Relaxed structures: MoN

Biaxial strain was applied to MoN in the (0001) plane. Positive strain is tensile. The atoms and the rest of the lattice relaxed, so that the only stress is the imposed one.

MoN (P63/mmc), -0.8% biaxial strain in the (0001) plane, relaxed in r2SCAN:
{"group": "P6_3/mmc", "cell": {"a": 2.823, "c": 11.444}, "sites": [["Mo", "2a", 0, 0, 0], ["Mo", "2b", 0, 0, 0.25], ["N", "4f", "1/3", "2/3", 0.1301]]}

MoN (P63/mmc), -1.6% biaxial strain in the (0001) plane, relaxed in r2SCAN:
{"group": "P6_3/mmc", "cell": {"a": 2.8, "c": 11.495}, "sites": [["Mo", "2a", 0, 0, 0], ["Mo", "2b", 0, 0, 0.25], ["N", "4f", "1/3", "2/3", 0.1302]]}

MoN (P63/mmc), -2.4% biaxial strain in the (0001) plane, relaxed in r2SCAN:
{"group": "P6_3/mmc", "cell": {"a": 2.777, "c": 11.548}, "sites": [["Mo", "2a", 0, 0, 0], ["Mo", "2b", 0, 0, 0.25], ["N", "4f", "1/3", "2/3", 0.1302]]}

MoN (P63/mmc), -2.4% biaxial strain in the (0001) plane, relaxed in PBEsol:
{"group": "P6_3/mmc", "cell": {"a": 2.763, "c": 11.456}, "sites": [["Mo", "2a", 0, 0, 0], ["Mo", "2b", 0, 0, 0.25], ["N", "4f", "1/3", "2/3", 0.1292]]}

MoN (P63/mmc), -2.4% biaxial strain in the (0001) plane, other dimensions held, relaxed in r2SCAN:
{"group": "P6_3/mmc", "cell": {"a": 2.777, "c": 11.392}, "sites": [["Mo", "2a", 0, 0, 0], ["Mo", "2b", 0, 0, 0.25], ["N", "4f", "1/3", "2/3", 0.1298]]}

MoN (P63/mmc), -2.4% biaxial strain in the (0001) plane, other dimensions held, relaxed in PBEsol:
{"group": "P6_3/mmc", "cell": {"a": 2.763, "c": 11.303}, "sites": [["Mo", "2a", 0, 0, 0], ["Mo", "2b", 0, 0, 0.25], ["N", "4f", "1/3", "2/3", 0.129]]}
